Relaxed structures: Si6Ge5Sn

In Si6Ge5Sn, one Ge atom in 10 (next to 3 Ge and 1 Si) was replaced by O, As or Bi. All runs used one cell of 24 atoms, in which the atoms and the lattice relaxed.

Si6Ge5Sn (P1), relaxed in PBE (VASP):
24
Lattice="2.3273 -4.0133 -6.558 -2.3278 -4.0172 6.5602 -8.087 2.0089 -6.5387" pbc="T T T"
Si -4.598 -4.014 -8.946
Si -2.368 -4.014 -8.173
Si -5.722 -2.005 -8.232
Ge -5.766 -2.007 -5.781
Ge -2.303 -4.014 -5.707
Si 0.01 -4.014 -4.879
Si -3.49 -2.006 -4.943
Ge -6.899 -4.014 -4.833
Ge -6.899 0.002 -4.834
Ge -3.634 -6.024 -2.511
Si 0.162 -4.014 -2.547
Ge -3.634 -2.009 -2.512
Si -6.926 -4.016 -2.387
Sn -1.132 -6.021 -1.664
Si -8.05 -2.007 -1.673
Sn -1.132 -2.006 -1.665
Si -4.695 -4.016 -1.613
Ge -8.093 -2.009 0.779
Ge -4.63 -4.016 0.852
Ge -1.178 -2.009 0.95
Ge -1.179 -6.024 0.951
Si -5.818 -2.008 1.616
Si -2.317 -4.016 1.68
Si -2.166 -4.015 4.013

O substituting for Ge (next to 3 Ge and 1 Si) in Si6Ge5Sn (P1), 1 in 10, relaxed in PBE (VASP):
24
Lattice="2.4737 -3.9867 -6.5682 -2.472 -3.9951 6.574 -7.9872 2.0017 -6.3368" pbc="T T T"
Si -4.425 -3.982 -8.756
Si -5.556 -1.947 -8.118
Ge -5.588 -1.758 -5.726
Ge -2.181 -3.974 -5.65
Si -3.355 -1.937 -4.9
Si 0.116 -3.999 -4.79
Ge -6.869 0.043 -4.616
O -7.404 -4.026 -4.194
Si -7.083 -4.003 -2.545
Si 0.2 -4.032 -2.47
Ge -3.596 -1.998 -2.483
Ge -3.526 -5.993 -2.399
Si -4.779 -4.001 -1.716
Sn -1.091 -1.989 -1.663
Si -8.02 -2.041 -1.552
Si -4.642 -0.003 -1.534
Sn -1.022 -5.996 -1.427
Ge -4.598 -4.008 0.799
Ge -7.996 -2.206 0.859
Ge -1.204 -1.964 0.944
Ge -1.078 -5.989 1.229
Si -2.297 -3.959 1.725
Si -5.758 -2.052 1.719
Si -2.269 -3.955 4.059

As substituting for Ge (next to 3 Ge and 1 Si) in Si6Ge5Sn (P1), 1 in 10, relaxed in PBE (VASP):
24
Lattice="2.3542 -4.0067 -6.6019 -2.3543 -4.0124 6.6054 -8.0797 2.0075 -6.5479" pbc="T T T"
Si -4.573 -4.006 -8.978
Si -5.71 -2.012 -8.277
Si -2.343 -4.009 -8.207
Ge -5.735 -1.958 -5.826
Ge -2.286 -4.003 -5.735
Si -3.476 -2.006 -4.958
Si 0.029 -4.019 -4.895
As -6.888 -4.008 -4.808
Ge -6.911 0.002 -4.815
Si 0.167 -4.002 -2.564
Ge -3.633 -6.018 -2.51
Ge -3.641 -2.005 -2.524
Si -6.946 -4.012 -2.334
Sn -1.117 -6.011 -1.665
Si -8.062 -1.993 -1.672
Sn -1.135 -2.002 -1.666
Si -4.698 -4.01 -1.614
Ge -8.077 -2.049 0.785
Ge -4.647 -4.013 0.86
Ge -1.212 -6.015 0.96
Ge -1.185 -2.006 0.959
Si -2.326 -3.995 1.711
Si -5.818 -2.002 1.655
Si -2.186 -4.014 4.041

Bi substituting for Ge (next to 3 Ge and 1 Si) in Si6Ge5Sn (P1), 1 in 10, relaxed in PBE (VASP):
24
Lattice="2.3825 -4.072 -6.6864 -2.3764 -4.0374 6.6674 -8.1247 2.0179 -6.5996" pbc="T T T"
Si -4.579 -4.067 -9.076
Si -5.729 -2.053 -8.36
Si -2.335 -4.077 -8.301
Ge -5.675 -1.853 -5.929
Ge -2.325 -4.076 -5.807
Si -0.01 -4.1 -4.952
Si -3.444 -2.022 -4.998
Bi -6.907 -4.068 -4.89
Ge -6.96 -0.01 -4.855
Ge -3.678 -6.089 -2.573
Si 0.172 -4.052 -2.605
Ge -3.666 -2.028 -2.549
Si -6.963 -4.05 -2.201
Sn -1.143 -6.086 -1.746
Si -8.106 -2.014 -1.683
Sn -1.137 -2.034 -1.691
Si -4.678 -4.056 -1.586
Ge -8.064 -2.199 0.74
Ge -1.403 -6.078 0.886
Ge -4.636 -4.037 0.9
Ge -1.205 -2.014 0.958
Si -2.344 -4.015 1.742
Si -5.847 -2.041 1.669
Si -2.201 -4.051 4.084

Bi substituting for Ge (next to 3 Ge and 1 Si) in Si6Ge5Sn (P1), 1 in 10, relaxed in r2SCAN (GPAW):
24
Lattice="2.3632 -4.0211 -6.6111 -2.3675 -4.0065 6.6006 -8.0616 1.994 -6.527" pbc="T T T"
Si -4.553 -4.026 -8.978
Si -5.691 -2.031 -8.263
Si -2.324 -4.029 -8.207
Ge -5.638 -1.84 -5.86
Ge -2.308 -4.034 -5.741
Si -0.008 -4.055 -4.903
Si -3.421 -1.998 -4.947
Bi -6.867 -4.021 -4.834
Ge -6.903 -0.012 -4.808
Si 0.156 -4.011 -2.565
Ge -3.649 -6.031 -2.532
Ge -3.629 -2.01 -2.512
Si -6.923 -4.019 -2.172
Sn -1.151 -6.025 -1.716
Si -8.053 -2 -1.651
Sn -1.135 -2.009 -1.664
Si -4.655 -4.02 -1.565
Ge -8.018 -2.181 0.748
Ge -1.39 -6.027 0.877
Ge -4.602 -4.002 0.896
Ge -1.183 -2.001 0.947
Si -2.325 -3.981 1.721
Si -5.812 -2.026 1.653
Si -2.199 -4.017 4.052
